Relaxed structures: Y5AuSe4

Films of Y5AuSe4 with (100) faces were cut to different thicknesses. Each has the bulk's composition, and bare surfaces. Indices refer to the conventional cell of the ordered crystal (I4/m). The in-plane lattice was held at the bulk's, and all atoms relaxed.

The (100) surface of Y5AuSe4 (I4/m), 4.5 Å film, relaxed in r2SCAN:
10
Lattice="9.173 0 0 0 5.8283 0 0 0 16.6228" pbc="T T F"
Se 0.69 0 6.263
Y 0.713 2.914 6.727
Se 7.215 2.914 7.335
Y 7.433 0 7.724
Au 4.586 0 8.311
Y 4.586 2.914 8.311
Y 1.74 0 8.898
Se 1.958 2.914 9.287
Y 8.46 2.914 9.896
Se 8.483 0 10.36

The (100) surface of Y5AuSe4 (I4/m), 4.5 Å film, relaxed in PBEsol:
10
Lattice="9.0354 0 0 0 5.7557 0 0 0 16.6228" pbc="T T F"
Se 0.738 0 6.283
Y 0.744 2.878 6.752
Se 7.117 2.878 7.314
Y 7.347 0 7.693
Au 4.518 0 8.311
Y 4.518 2.878 8.311
Y 1.688 0 8.929
Se 1.919 2.878 9.308
Y 8.292 2.878 9.871
Se 8.297 0 10.34

The (100) surface of Y5AuSe4 (I4/m), 9.0 Å film, relaxed in r2SCAN:
20
Lattice="9.173 0 0 0 5.8283 0 0 0 21.1411" pbc="T T F"
Se 0.745 0 6.334
Y 0.759 2.914 6.734
Se 7.254 2.914 7.302
Y 7.321 0 7.492
Au 4.59 0 8.289
Y 4.597 2.914 8.402
Y 1.851 0 9.053
Se 1.825 2.914 9.27
Se 8.299 0 10.08
Y 8.243 2.914 10.126
Y 5.516 0 11.015
Se 5.46 2.914 11.062
Se 2.761 0 11.871
Y 2.736 2.914 12.088
Y 9.163 0 12.739
Au 9.17 2.914 12.852
Y 6.439 2.914 13.65
Se 6.506 0 13.839
Y 3.828 0 14.407
Se 3.841 2.914 14.807

The (100) surface of Y5AuSe4 (I4/m), 9.0 Å film, relaxed in PBEsol:
20
Lattice="9.0354 0 0 0 5.7557 0 0 0 21.1411" pbc="T T F"
Se 0.79 0 6.371
Y 0.736 2.878 6.789
Se 7.106 2.878 7.301
Y 7.265 0 7.526
Au 4.525 0 8.324
Y 4.519 2.878 8.439
Y 1.779 0 9.101
Se 1.806 2.878 9.295
Se 8.161 0 10.103
Y 8.105 2.878 10.078
Se 5.392 2.878 11.038
Y 5.448 0 11.063
Se 2.712 0 11.846
Y 2.739 2.878 12.04
Y 9.034 0 12.702
Au 9.028 2.878 12.818
Y 6.288 2.878 13.615
Se 6.447 0 13.84
Y 3.782 0 14.352
Se 3.727 2.878 14.77

The (100) surface of Y5AuSe4 (I4/m), 13.6 Å film, relaxed in r2SCAN:
30
Lattice="9.173 0 0 0 5.8283 0 0 0 25.6594" pbc="T T F"
Se 0.761 0 6.308
Y 0.778 2.914 6.673
Se 7.288 2.914 7.294
Y 7.342 0 7.473
Au 4.584 0 8.219
Y 4.613 2.914 8.357
Y 1.852 0 9.055
Se 1.815 2.914 9.194
Se 8.3 0 10.08
Y 8.238 2.914 10.108
Y 5.496 0 10.929
Se 5.465 2.914 11.056
Se 2.793 0 11.93
Y 2.692 2.914 11.917
Y 0 0 12.83
Au 0 2.914 12.83
Se 6.38 0 13.729
Y 6.481 2.914 13.742
Se 3.708 2.914 14.604
Y 3.677 0 14.73
Se 0.873 0 15.579
Y 0.935 2.914 15.551
Se 7.358 2.914 16.466
Y 7.321 0 16.604
Y 4.56 2.914 17.302
Au 4.589 0 17.44
Y 1.831 0 18.187
Se 1.885 2.914 18.366
Y 8.395 2.914 18.986
Se 8.412 0 19.352

The (100) surface of Y5AuSe4 (I4/m), 13.6 Å film, relaxed in PBEsol:
30
Lattice="9.0354 0 0 0 5.7557 0 0 0 25.6594" pbc="T T F"
Se 0.81 0 6.394
Y 0.754 2.878 6.767
Se 7.135 2.878 7.321
Y 7.284 0 7.544
Au 4.511 0 8.266
Y 4.537 2.878 8.431
Y 1.79 0 9.153
Se 1.797 2.878 9.256
Se 8.171 0 10.142
Y 8.097 2.878 10.09
Y 5.43 0 10.993
Se 5.404 2.878 11.067
Se 2.737 0 11.934
Y 2.705 2.878 11.926
Y 0 0 12.83
Au 0 2.878 12.83
Se 6.298 0 13.726
Y 6.331 2.878 13.733
Se 3.631 2.878 14.593
Y 3.605 0 14.666
Se 0.865 0 15.517
Y 0.938 2.878 15.57
Se 7.239 2.878 16.404
Y 7.246 0 16.506
Y 4.498 2.878 17.228
Au 4.525 0 17.393
Y 1.752 0 18.115
Se 1.9 2.878 18.339
Y 8.281 2.878 18.893
Se 8.225 0 19.266

The (100) surface of Y5AuSe4 (I4/m), 18.1 Å film, relaxed in r2SCAN:
40
Lattice="9.173 0 0 0 5.8283 0 0 0 30.1777" pbc="T T F"
Se 0.743 0 6.278
Y 0.766 2.914 6.645
Se 7.275 2.914 7.266
Y 7.324 0 7.441
Au 4.572 0 8.182
Y 4.606 2.914 8.333
Y 1.843 0 9.014
Se 1.813 2.914 9.163
Se 8.29 0 10.048
Y 8.237 2.914 10.08
Y 5.475 0 10.898
Se 5.459 2.914 11.036
Se 2.776 0 11.888
Y 2.685 2.914 11.9
Y 0.001 0 12.803
Au 9.16 2.914 12.793
Se 6.373 0 13.666
Y 6.478 2.914 13.736
Se 3.703 2.914 14.594
Y 3.66 0 14.676
Y 0.926 2.914 15.502
Se 0.884 0 15.584
Y 7.282 0 16.442
Se 7.386 2.914 16.512
Au 4.6 0 17.384
Y 4.585 2.914 17.375
Y 1.902 0 18.278
Se 1.811 2.914 18.289
Se 8.3 0 19.142
Y 8.285 2.914 19.28
Y 5.522 0 20.098
Se 5.47 2.914 20.129
Se 2.773 0 21.015
Y 2.744 2.914 21.164
Y 9.153 0 21.845
Au 0.015 2.914 21.996
Y 6.435 2.914 22.736
Se 6.484 0 22.912
Y 3.821 0 23.533
Se 3.843 2.914 23.9

The (100) surface of Y5AuSe4 (I4/m), 18.1 Å film, relaxed in PBEsol:
40
Lattice="9.0354 0 0 0 5.7557 0 0 0 30.1777" pbc="T T F"
Se 0.8 0 6.398
Y 0.747 2.878 6.772
Se 7.13 2.878 7.329
Y 7.272 0 7.549
Au 4.5 0 8.254
Y 4.537 2.878 8.444
Y 1.784 0 9.149
Se 1.798 2.878 9.26
Se 8.163 0 10.146
Y 8.102 2.878 10.093
Y 5.409 0 10.981
Se 5.406 2.878 11.092
Se 2.725 0 11.924
Y 2.701 2.878 11.937
Y 0.005 0 12.843
Au 9.022 2.878 12.82
Se 6.289 0 13.689
Y 6.336 2.878 13.779
Y 3.59 0 14.638
Se 3.633 2.878 14.617
Y 0.928 2.878 15.54
Se 0.885 0 15.561
Y 7.217 0 16.399
Se 7.264 2.878 16.489
Y 4.513 2.878 17.334
Au 4.531 0 17.358
Y 1.817 0 18.24
Se 1.792 2.878 18.254
Se 8.147 0 19.086
Y 8.144 2.878 19.197
Se 5.39 2.878 20.031
Y 5.451 0 20.085
Se 2.719 0 20.917
Y 2.734 2.878 21.029
Y 9.016 0 21.734
Au 0.018 2.878 21.924
Y 6.281 2.878 22.629
Se 6.423 0 22.849
Y 3.771 0 23.406
Se 3.718 2.878 23.779
